Computed properties of Al2RuGa3 (R-3m)

This crystal was modelled from Mg2RuGa3 (R-3m) by replacing Mg by Al.

How was it computed?
The geometry is from PBEsol (our DFT code, 420 eV cutoff) under symmetry constraints. Values from the machine-learned potential PET-OMat-S follow a separate relaxation.

Computing times, on virtual CPUs of a shared AMD EPYC server
Method | k-points | One run
PBEsol (our DFT code) | 9×9×9 | 31 s on 1 CPU
r2SCAN (our DFT code) | 9×9×9 | 41 s on 1 CPU
mBEEF (VASP) | 9×9×9 | not given
HSE06 (our DFT code) | 7×7×7 | 64 s on 4 CPUs
HSE12 (our DFT code) | 7×7×7 | 88 s on 4 CPUs
PET-OMat-S | n/a | under 1 s on 1 CPU
PBEsol+DMFT (w2dynamics) | 10×10×10 | not given
One run is the wall time to compute the 6-atom cell from scratch, at fixed geometry with those k-points, plus any analysis of its bands, orbitals and charges, which differs between methods. DMFT's k-points and times are for primitive cells, which can have fewer atoms, and one run covers its bands and all the iterations of its loop.

A machine-learned potential finds that this structure, once disturbed, distorts and gains at least 190 meV per atom. PBEsol: This metal's shear constants change too much with the k-mesh or smearing to give. The plasma energy is the unscreened one, from the bands' slopes on the Fermi surface, which was sampled on a fine grid of its own, and not on the k-mesh. It is not the plasmon's energy, which is shifted by transitions between bands. Among metals that have been measured, Drude fits to optical data mostly come within 10% of such values for simple and noble metals. They are up to about 40% lower for transition metals and their compounds, and lower still for strongly correlated ones. The mean over directions is a root mean square. The product ρλ of resistivity and mean free path follows from the Fermi surface alone, which was sampled on a fine grid of its own, and not on the k-mesh. It assumes one mean free path λ for all electrons, and gives neither ρ nor λ by itself. The smaller it is, the less resistivity a thin film's or wire's surfaces add. As a guide to real films it is rough: among metals that have been measured, fits to resistivity against thickness match it for some, and are larger for most, at times tenfold. The mean over directions is a harmonic one, and can be far from the value in any one direction: here the values in the basal plane and along c differ by a factor of up to 1.9.

Where are the atoms?
Trigonal, R-3m (No. 166, hexagonal axes), with a = 5.153 Å, c = 12.079 Å
Al 6c (0, 0, 0.3708)
Ga 9d (0, 1/2, 1/2)
Ru 3a (0, 0, 0)

What does the calculation predict?
Property | PBEsol | PET-OMat-S
Formation energy (eV/atom) | −0.062 | −0.022
Volume per atom (Å³) | 15.43 | 16.19
Drude plasma energy (mean over directions), in eV | 5.10 | n/a
Resistivity times mean free path, ρλ (mean over directions), in 10⁻¹⁶ Ω m² | 10.9 | n/a

It has no band gap in PBEsol, and the states at the Fermi level are mainly Ru d and Ga p. It has none in HSE06 or HSE12 either. Dynamical mean-field theory (PBEsol+DMFT in w2dynamics; U = 4.7 eV and J = 0.62 eV on Ru d) describes the paramagnet at 600 K. Such results depend on U and J. The paramagnet is a Fermi liquid. It has a mass enhancement of 1.1 and no large unscreened d moment.

What is known of its stability?
At 0 K, PBEsol finds it unstable against strain.